Relaxed structures: MnAl

In MnAl, one Al atom in 16 was replaced by Ga, Ge or Cd. All runs used one cell of 32 atoms, in which the atoms and the lattice relaxed.

Ga substituting for Al in MnAl (P4/mmm), 1 in 16, spin-polarized, relaxed in r2SCAN (doubtful: the k-mesh, or the interpolation on it, may be too coarse):
{"group": "I4/mmm", "cell": {"a": 7.706, "c": 14.37}, "sites": [["Al", "2b", 0, 0, 0.5], ["Al", "4c", 0, 0.5, 0], ["Al", "4d", 0, 0.5, 0.25], ["Al", "4e", 0, 0, 0.2512], ["Al", "8f", 0.25, 0.25, 0.25], ["Al", "8h", 0.2497, 0.2497, 0.5], ["Ga", "2a", 0, 0, 0], ["Mn", "16n", 0, 0.2495, 0.1254], ["Mn", "16n", 0, 0.2505, 0.3753]]}

Ga substituting for Al in MnAl (P4/mmm), 1 in 16, spin-polarized, relaxed in PBEsol:
{"group": "I4/mmm", "cell": {"a": 7.713, "c": 13.692}, "sites": [["Al", "2b", 0, 0, 0.5], ["Al", "4c", 0, 0.5, 0], ["Al", "4d", 0, 0.5, 0.25], ["Al", "4e", 0, 0, 0.2514], ["Al", "8f", 0.25, 0.25, 0.25], ["Al", "8h", 0.2494, 0.2494, 0.5], ["Ga", "2a", 0, 0, 0], ["Mn", "16n", 0, 0.2491, 0.1251], ["Mn", "16n", 0, 0.2506, 0.3752]]}

Ga substituting for Al in MnAl (P4/mmm), 1 in 16, spin-polarized, relaxed in HSE06 (doubtful):
{"group": "I4/mmm", "cell": {"a": 7.996, "c": 15.233}, "sites": [["Al", "2b", 0, 0, 0.5], ["Al", "4c", 0, 0.5, 0], ["Al", "4d", 0, 0.5, 0.25], ["Al", "4e", 0, 0, 0.2509], ["Al", "8f", 0.25, 0.25, 0.25], ["Al", "8h", 0.2493, 0.2493, 0.5], ["Ga", "2a", 0, 0, 0], ["Mn", "16n", 0, 0.25, 0.1253], ["Mn", "16n", 0, 0.2502, 0.3754]]}

Ge substituting for Al in MnAl (P4/mmm), 1 in 16, spin-polarized, relaxed in r2SCAN (doubtful: the k-mesh, or the interpolation on it, may be too coarse):
{"group": "I4/mmm", "cell": {"a": 7.643, "c": 14.739}, "sites": [["Al", "2b", 0, 0, 0.5], ["Al", "4c", 0, 0.5, 0], ["Al", "4d", 0, 0.5, 0.25], ["Al", "4e", 0, 0, 0.2519], ["Al", "8f", 0.25, 0.25, 0.25], ["Al", "8h", 0.2486, 0.2486, 0.5], ["Ge", "2a", 0, 0, 0], ["Mn", "16n", 0, 0.2487, 0.1251], ["Mn", "16n", 0, 0.2508, 0.3756]]}

Ge substituting for Al in MnAl (P4/mmm), 1 in 16, spin-polarized, relaxed in PBEsol (doubtful: it relaxed to a cell whose proportions differ from the given one's by over 8%):
{"group": "I4/mmm", "cell": {"a": 7.703, "c": 13.706}, "sites": [["Al", "2b", 0, 0, 0.5], ["Al", "4c", 0, 0.5, 0], ["Al", "4d", 0, 0.5, 0.25], ["Al", "4e", 0, 0, 0.2525], ["Al", "8f", 0.25, 0.25, 0.25], ["Al", "8h", 0.2479, 0.2479, 0.5], ["Ge", "2a", 0, 0, 0], ["Mn", "16n", 0, 0.2474, 0.1244], ["Mn", "16n", 0, 0.251, 0.3753]]}

Ge substituting for Al in MnAl (P4/mmm), 1 in 16, spin-polarized, relaxed in HSE06 (doubtful):
{"group": "I4/mmm", "cell": {"a": 7.997, "c": 15.283}, "sites": [["Al", "2b", 0, 0, 0.5], ["Al", "4c", 0, 0.5, 0], ["Al", "4d", 0, 0.5, 0.25], ["Al", "4e", 0, 0, 0.2515], ["Al", "8f", 0.25, 0.25, 0.25], ["Al", "8h", 0.2484, 0.2484, 0.5], ["Ge", "2a", 0, 0, 0], ["Mn", "16n", 0, 0.2503, 0.1259], ["Mn", "16n", 0, 0.2506, 0.3755]]}

Cd substituting for Al in MnAl (P4/mmm), 1 in 16, spin-polarized, relaxed in r2SCAN (doubtful: the k-mesh, or the interpolation on it, may be too coarse):
{"group": "I4/mmm", "cell": {"a": 7.709, "c": 14.845}, "sites": [["Al", "2b", 0, 0, 0.5], ["Al", "4c", 0, 0.5, 0], ["Al", "4d", 0, 0.5, 0.25], ["Al", "4e", 0, 0, 0.2496], ["Al", "8f", 0.25, 0.25, 0.25], ["Al", "8h", 0.2475, 0.2475, 0.5], ["Cd", "2a", 0, 0, 0], ["Mn", "16n", 0, 0.2495, 0.3746], ["Mn", "16n", 0, 0.2553, 0.1277]]}

Cd substituting for Al in MnAl (P4/mmm), 1 in 16, spin-polarized, relaxed in PBEsol (doubtful: it relaxed to a cell whose proportions differ from the given one's by over 8%):
{"group": "I4/mmm", "cell": {"a": 7.746, "c": 13.81}, "sites": [["Al", "2b", 0, 0, 0.5], ["Al", "4c", 0, 0.5, 0], ["Al", "4d", 0, 0.5, 0.25], ["Al", "4e", 0, 0, 0.2492], ["Al", "8f", 0.25, 0.25, 0.25], ["Al", "8h", 0.2481, 0.2481, 0.5], ["Cd", "2a", 0, 0, 0], ["Mn", "16n", 0, 0.2499, 0.3741], ["Mn", "16n", 0, 0.256, 0.1279]]}

Cd substituting for Al in MnAl (P4/mmm), 1 in 16, spin-polarized, relaxed in HSE06 (doubtful):
{"group": "I4/mmm", "cell": {"a": 8.064, "c": 15.354}, "sites": [["Al", "2b", 0, 0, 0.5], ["Al", "4c", 0, 0.5, 0], ["Al", "4d", 0, 0.5, 0.25], ["Al", "4e", 0, 0, 0.2492], ["Al", "8f", 0.25, 0.25, 0.25], ["Al", "8h", 0.2469, 0.2469, 0.5], ["Cd", "2a", 0, 0, 0], ["Mn", "16n", 0, 0.2486, 0.3745], ["Mn", "16n", 0, 0.2548, 0.127]]}
